Relaxed structures: AlGaO3

Films of AlGaO3 with (100) faces were cut to different thicknesses. Each has the bulk's composition, and bare surfaces. Indices refer to the conventional cell of the ordered crystal (C2/m). The in-plane lattice was held at the bulk's, and all atoms relaxed.

AlGaO3 (C2/m), relaxed in PBE (Quantum ESPRESSO):
{"group": "C2/m", "cell": {"a": 11.018, "b": 2.978, "c": 6.204, "beta": 105.74}, "sites": [["Al", "4i", 0.1297, 0, 0.8223], ["Ga", "4i", 0.1454, 0.5, 0.3268], ["O", "4i", 0.0326, 0.5, 0.7915], ["O", "4i", 0.1576, 0, 0.5408], ["O", "4i", 0.1973, 0, 0.1307]]}

The (100) surface of AlGaO3 (C2/m), 5.2 Å film, relaxed in PBE (Quantum ESPRESSO):
10
Lattice="2.9715 0 0 0 6.2286 0 0 0 17.2359" pbc="T T F"
O 1.486 1.846 6.679
O 1.486 4.557 6.679
Ga 0 3.202 6.959
Al 1.486 0.087 7.358
O 0 0.087 8.32
O 0 3.202 8.916
Al 1.486 3.202 9.878
Ga 0 0.088 10.277
O 1.486 1.443 10.557
O 1.486 4.961 10.557

The (100) surface of AlGaO3 (C2/m), 10.4 Å film, relaxed in PBE (Quantum ESPRESSO):
20
Lattice="2.9715 0 0 0 6.2286 0 0 0 22.4606" pbc="T T F"
O 1.486 1.892 6.52
O 1.486 4.617 6.499
Ga 0 3.259 6.788
Al 1.486 0.137 7.199
O 0 0.123 8.176
O 0 3.294 8.726
Al 1.486 3.286 9.701
Ga 0 0.103 10.135
O 1.486 1.517 10.287
O 1.486 4.983 10.418
O 0 3.065 12.043
O 0 0.303 12.174
Ga 1.486 1.716 12.326
Al 0 4.763 12.76
O 1.486 4.754 13.735
O 1.486 1.696 14.284
Al 0 1.683 15.262
Ga 1.486 4.789 15.673
O 0 6.156 15.94
O 0 3.431 15.961

The (100) surface of AlGaO3 (C2/m), 15.7 Å film, relaxed in PBE (Quantum ESPRESSO):
30
Lattice="2.9715 0 0 0 6.2286 0 0 0 27.6853" pbc="T T F"
O 1.486 1.934 6.417
O 1.486 4.656 6.387
Ga 0 3.301 6.689
Al 1.486 0.175 7.079
O 0 0.156 8.056
O 0 3.349 8.629
Al 1.486 3.33 9.613
Ga 0 0.153 10.005
O 1.486 1.544 10.149
O 1.486 5.033 10.329
O 0 3.117 11.837
O 0 0.358 12.052
Ga 1.486 1.758 12.183
Al 0 4.805 12.576
O 1.486 4.765 13.571
O 1.486 1.813 14.114
Al 0 1.774 15.109
Ga 1.486 4.82 15.502
O 0 6.22 15.633
O 0 3.461 15.848
O 1.486 1.546 17.356
O 1.486 5.035 17.536
Ga 0 0.197 17.681
Al 1.486 3.248 18.073
O 0 3.229 19.056
O 0 0.194 19.629
Al 1.486 0.175 20.606
Ga 0 3.277 20.997
O 1.486 1.923 21.299
O 1.486 4.645 21.268

The (100) surface of AlGaO3 (C2/m), 20.9 Å film, relaxed in PBE (Quantum ESPRESSO):
40
Lattice="2.9715 0 0 0 6.2286 0 0 0 32.9101" pbc="T T F"
O 1.486 1.901 6.52
O 1.486 4.618 6.459
Ga 0 3.273 6.798
Al 1.486 0.134 7.142
O 0 0.096 8.118
O 0 3.367 8.736
Al 1.486 3.313 9.741
Ga 0 0.181 10.042
O 1.486 1.498 10.156
O 1.486 5.023 10.483
O 0 3.091 11.74
O 0 0.394 12.094
Ga 1.486 1.74 12.228
Al 0 4.798 12.445
O 1.486 4.718 13.464
O 1.486 1.896 14.13
Al 0 1.809 15.158
Ga 1.486 4.9 15.357
O 0 6.207 15.479
O 0 3.523 15.879
O 1.486 1.586 17.031
O 1.486 5.131 17.431
Ga 0 0.209 17.553
Al 1.486 3.3 17.752
O 0 3.213 18.78
O 0 0.391 19.446
Al 1.486 0.311 20.465
Ga 0 3.369 20.682
O 1.486 4.714 20.816
O 1.486 2.018 21.171
O 0 0.086 22.427
O 0 3.611 22.754
Ga 1.486 4.927 22.868
Al 0 1.796 23.169
O 1.486 1.742 24.174
O 1.486 5.012 24.792
Al 0 4.975 25.768
Ga 1.486 1.836 26.112
O 0 3.208 26.39
O 0 0.491 26.451
